Trigonal Ca2ZnO3 from first principles

This crystal was built from Ca2MgO3 (P-3m1) by replacing Mg by Zn.

How was it computed?
We optimised the atoms and lattice with plane-wave r2SCAN in our DFT code, keeping the symmetry. We then ran G0W0@r2SCAN (VASP) on the result. For comparison we relaxed it with PBEsol (our DFT code).

Computing times, on virtual CPUs of a shared AMD EPYC server
Method | k-points | One run
r2SCAN (our DFT code) | 8×8×3 | 14 s on 1 CPU
PBEsol (our DFT code) | 8×8×3 | 9 s on 1 CPU
r2SCAN+D4 (our DFT code) | 8×8×3 | 12 s on 1 CPU
HSE06 (VASP) | 5×5×2 | not given
DD-RSH-CAM (VASP) | 5×5×2 | not given
G0W0@r2SCAN (VASP) | 6×6×2 | not given
RPA@r2SCAN (VASP) | n/a | not given
G0W0+BSE (VASP) | 8×8×3 | not given
One run is the wall time to compute the 6-atom cell from scratch, at fixed geometry with those k-points, plus any analysis of its bands, orbitals and charges, which differs between methods. One run of DD-RSH-CAM (VASP) leaves out the run for its permittivity. The time of a method with +BSE in its name includes its semilocal bands and screening, but not the run whose gap it borrows. The RPA's time for a cell covers about twenty starts of its program, on the primitive cell and several k-meshes, which count as one run.

The G0W0@r2SCAN gap is rough, as its basis and k-mesh aren't fully converged.

Where are the atoms?
data_Ca2ZnO3
_symmetry_space_group_name_H-M 'P-3m1'
_symmetry_Int_Tables_number 164
_cell_length_a 3.284
_cell_length_b 3.284
_cell_length_c 7.87
_cell_angle_alpha 90
_cell_angle_beta 90
_cell_angle_gamma 120
loop_
_atom_site_label
_atom_site_fract_x
_atom_site_fract_y
_atom_site_fract_z
O1 0 0 0.5
O2 0.6667 0.3333 0.1466
Zn1 0 0 0
Ca1 0.3333 0.6667 0.3209

Ca has 6 O at 2.34 to 2.36 Å; Zn has 6 O at 2.22 Å.

What does the calculation predict?
Property | r2SCAN | G0W0@r2SCAN | PBEsol
Band gap (eV) | 3.76 | 5.08 | 3.13
Formation energy (eV/atom) | −2.611 | n/a | −2.449
Volume per atom (Å³) | 12.25 | n/a | 12.09
Mean static permittivity | 22.2 | n/a | 22.6
Bulk modulus (GPa) | n/a | n/a | 133
Harmonic-mean electron mass (m_e) | 0.404 | n/a | 0.377

In r2SCAN the gap is indirect; the valence edge is mainly O p. AK13 in the program VASP disagrees on the harmonic-mean electron mass, giving 0.590 m_e. Excitons were added by the Bethe-Salpeter equation (G0W0+BSE, in VASP), on r2SCAN bands moved rigidly to the gap of G0W0@r2SCAN. The equation's k-mesh and limited bands can put its refractive index 5% off, or 10% near the absorption edge. Too narrow a borrowed gap puts the excitons too low by as much, and an index too high. In G0W0+BSE, the mean refractive index at 589 nm is 2.05.

What is known of its stability?
At 0 K, r2SCAN finds no imaginary vibration at the zone centre. The RPA's numerical error is about 5 meV per atom in a crystal with a clear gap and 15 in one without, or at times three times that, so it doesn't resolve smaller differences. In RPA@r2SCAN (VASP), at the r2SCAN geometry, this crystal's formation energy from the elements is −2.661 eV/atom.